Relaxed structures: Sn2Si4C3Ge3

In Sn2Si4C3Ge3, a fraction x of the Sn atoms was replaced by Pb. Every composition used one cell of 12 atoms with 2 of these sites, and the atoms and the lattice relaxed.

SnPbSi4C3Ge3 (Cm), unstable to distortion according to a learned potential, relaxed in r2SCAN (VASP):
{"group": "Cm", "cell": {"a": 19.684, "b": 3.423, "c": 6.191, "beta": 93.08}, "sites": [["C", "2a", 0.047, 0.5, 0.4417], ["C", "2a", 0.2267, 0, 0.5048], ["C", "2a", 0.4316, 0, 0.0516], ["Ge", "2a", 0.1294, 0, 0.9768], ["Ge", "2a", 0.2809, 0.5, 0.0172], ["Ge", "2a", 0.3913, 0.5, 0.5371], ["Pb", "2a", 0.0314, 0.5, 0.8237], ["Si", "2a", 0.2307, 0, 0.8126], ["Si", "2a", 0.2687, 0.5, 0.4085], ["Si", "2a", 0.3963, 0.5, 0.9431], ["Si", "2a", 0.4547, 0, 0.3499], ["Sn", "2a", 0.1113, 0, 0.383]]}

SnPbSi4C3Ge3 (Cm), unstable to distortion according to a learned potential, relaxed in PBEsol (VASP):
{"group": "Cm", "cell": {"a": 19.683, "b": 3.388, "c": 6.192, "beta": 93.27}, "sites": [["C", "2a", 0.0471, 0.5, 0.4422], ["C", "2a", 0.2261, 0, 0.5022], ["C", "2a", 0.4319, 0, 0.0522], ["Ge", "2a", 0.1296, 0, 0.977], ["Ge", "2a", 0.2816, 0.5, 0.0197], ["Ge", "2a", 0.391, 0.5, 0.5393], ["Pb", "2a", 0.0304, 0.5, 0.8219], ["Si", "2a", 0.2306, 0, 0.8088], ["Si", "2a", 0.2684, 0.5, 0.409], ["Si", "2a", 0.3968, 0.5, 0.9439], ["Si", "2a", 0.455, 0, 0.35], ["Sn", "2a", 0.1114, 0, 0.384]]}

Pb2Si4C3Ge3 (Cm), unstable to distortion according to a learned potential, relaxed in r2SCAN (VASP):
{"group": "Cm", "cell": {"a": 23.236, "b": 3.202, "c": 6.059, "beta": 93.82}, "sites": [["C", "2a", 0.0163, 0.5, 0.5551], ["C", "2a", 0.2506, 0, 0.3997], ["C", "2a", 0.4287, 0, 0.9468], ["Ge", "2a", 0.1601, 0, 0.3386], ["Ge", "2a", 0.2943, 0.5, 0.9049], ["Ge", "2a", 0.3842, 0.5, 0.4346], ["Pb", "2a", 0.0272, 0.5, 0.174], ["Pb", "2a", 0.0796, 0, 0.7087], ["Si", "2a", 0.2344, 0, 0.0897], ["Si", "2a", 0.2835, 0.5, 0.5095], ["Si", "2a", 0.3965, 0.5, 0.0408], ["Si", "2a", 0.4447, 0, 0.6475]]}

Pb2Si4C3Ge3 (Cm), unstable to distortion according to a learned potential, relaxed in PBEsol (VASP):
{"group": "Cm", "cell": {"a": 23.027, "b": 3.18, "c": 6.036, "beta": 94.16}, "sites": [["C", "2a", 0.0181, 0.5, 0.5553], ["C", "2a", 0.2486, 0, 0.3959], ["C", "2a", 0.4304, 0, 0.9488], ["Ge", "2a", 0.1577, 0, 0.341], ["Ge", "2a", 0.2943, 0.5, 0.9037], ["Ge", "2a", 0.3838, 0.5, 0.4345], ["Pb", "2a", 0.0287, 0.5, 0.1737], ["Pb", "2a", 0.0815, 0, 0.7162], ["Si", "2a", 0.2317, 0, 0.0836], ["Si", "2a", 0.2821, 0.5, 0.5068], ["Si", "2a", 0.3974, 0.5, 0.0419], ["Si", "2a", 0.4458, 0, 0.6485]]}
